Relaxed structures: SnGe3Si2N8

One point defect at a time was put into SnGe3Si2N8: Sn-on-Si antisite (site 1 of 2); Cu interstitial. The perfect cell has 28 atoms. Its lattice was held, and the atoms relaxed.

A neutral Sn-on-Si antisite (site 1 of 2) in SnGe3Si2N8 (Pm), 28-atom cell, relaxed in PBE (VASP):
28
Lattice="0 -6.2026 0 8.0212 0 0.0014 -3.9948 3.1013 7.0863" pbc="T T T"
N 5.853 -1.551 0.007
N 2.564 -3.102 0.235
N 2.564 0.001 0.235
Si 2.555 -4.652 1.14
Si 2.561 -1.551 1.202
Ge 5.794 -4.652 1.736
Ge 5.708 -1.551 1.823
N 4.006 -4.652 2.049
N 1.088 -1.551 2.166
N 1.167 -4.652 2.26
N 3.929 -1.551 2.329
N 6.532 -3.102 2.4
N 6.532 0.001 2.4
Ge 0.31 -3.089 2.888
Ge 0.31 -0.012 2.888
Sn 3.692 1.551 4.017
Si 3.712 -1.551 4.081
N 2.794 -2.937 4.452
N 2.794 -0.164 4.452
N -0.087 -3.08 4.708
N -0.087 -0.022 4.708
N -2.757 -1.551 4.958
N -2.648 1.551 5.117
Ge -1.785 -3.085 5.441
Ge -1.785 -0.016 5.441
Sn 1.464 -3.072 5.976
Sn 1.464 -0.029 5.976
N 2.123 -1.551 7.056

A neutral Cu interstitial in SnGe3Si2N8 (Pm), 28-atom cell, spin-polarized, relaxed in PBE (VASP):
29
Lattice="0 -6.2026 0 8.0212 0 0.0014 -3.9948 3.1013 7.0863" pbc="T T T"
N 2.547 -3.101 0.203
N 2.494 0 0.225
Si 2.503 -4.645 1.172
Si 2.503 -1.558 1.172
Ge 5.617 -4.656 1.74
Ge 5.617 -1.546 1.74
N 1.058 -4.646 2.199
N 1.058 -1.556 2.199
N 6.473 0 2.243
N 3.86 -4.653 2.275
N 6.458 -3.101 2.334
N 3.86 -1.549 2.275
Ge 0.222 0 2.831
Ge 0.227 -3.101 2.879
Si 3.701 -1.532 4.019
Si 3.701 1.532 4.019
N 2.976 -3.101 4.436
N 3.046 0 4.523
N -0.156 0 4.618
N -0.103 -3.101 4.696
N 5.252 -1.572 4.908
N 5.252 1.572 4.908
Ge -1.832 0 5.324
Ge -1.82 -3.101 5.402
Sn 1.535 -3.101 5.886
Cu 0.829 0 6.124
Sn 3.517 0 6.757
N 1.778 -1.431 7.005
N 1.778 1.431 7.005
